SnSiC4N8 (P-43m)

This crystal was built from SiC2N4 (Pn-3m) by replacing 50% of the Si by Sn in an ordered pattern.

Structure relaxed by HSE06 in the program VASP. Relaxed separately: r2SCAN (VASP) and the machine-learned potential PET-MAD-S 1.6.

Computing times, on virtual CPUs of a shared Intel Xeon server
Method | k-points | One run
HSE06 (VASP) | 3×3×3 | 7 min on 4 CPUs
r2SCAN (VASP) | 4×4×4 | 3.4 min on 1 CPU
r2SCAN+SOC (VASP) | 4×4×4 | 8.4 min on 4 CPUs
B3PW91 (VASP) | 2×2×2 | 1.9 min on 2 CPUs
PET-MAD-S 1.6 | n/a | under 1 s on 1 CPU
One run is the wall time to compute the 14-atom cell from scratch, at fixed geometry with those k-points, plus any analysis of its bands, orbitals and charges, which differs between methods. Semilocal runs correct the energies, forces and stresses of HSE06 (VASP) for a coarse k-mesh, and a single run's time leaves them out.

A machine-learned potential finds that this structure, once disturbed, distorts and gains at least 28 meV per atom. The formation energy's elemental references include diamond-cubic C. Optical values are for the mean permittivity over polarisations, from direct transitions, broadened by 0.1 eV or more, and lack excitons, local fields and phonons. They have a k-mesh of their own (8×8×8), which can leave them a few per cent off. For HSE06 they come from its own bands, often on a coarser mesh. The onset of absorption is not the band gap. In tests on known crystals, it was typically 23% too low in PBEsol and 8% too low in r2SCAN, but 9% too high with the hybrid HSE06. The HSE06 k-mesh is coarse, which can put its gap about 0.05 eV off.

The crystal is cubic (P-43m). Its primitive cell in fractional coordinates:
a, b, c = 6.955, 6.955, 6.955 Å; α, β, γ = 90°, 90°, 90°
C 0.7387 0.7387 0.7387
C 0.7387 0.2613 0.2613
C 0.2613 0.2613 0.7387
C 0.2613 0.7387 0.2613
N 0.8383 0.8383 0.8383
N 0.639 0.639 0.639
N 0.639 0.361 0.361
N 0.8383 0.1617 0.1617
N 0.1617 0.1617 0.8383
N 0.361 0.361 0.639
N 0.361 0.639 0.361
N 0.1617 0.8383 0.1617
Sn 0 0 0
Si 0.5 0.5 0.5

Property | Method and value
Band gap (eV) | HSE06 gives 5.27, r2SCAN gives 4.37
Formation energy (eV/atom) | HSE06 gives 0.054, r2SCAN gives 0.008, PET-MAD-S 1.6 gives 0.050
Volume per atom (Å³) | HSE06 gives 24.03, r2SCAN gives 24.17, PET-MAD-S 1.6 gives 24.11
Onset of strong absorption (10 per μm), in eV | HSE06 gives 6.01, r2SCAN gives 5.17

In HSE06 the gap is direct; the valence edge is mainly N p; the conduction edge is mainly N s and Sn s. In VASP, PBEsol gives a formation energy of 0.035 eV/atom (while in GPAW it gives 0.080 eV/atom).

At 0 K, PET-MAD-S 1.6 finds it unstable against strain. In HSE06 it is unstable against its elements.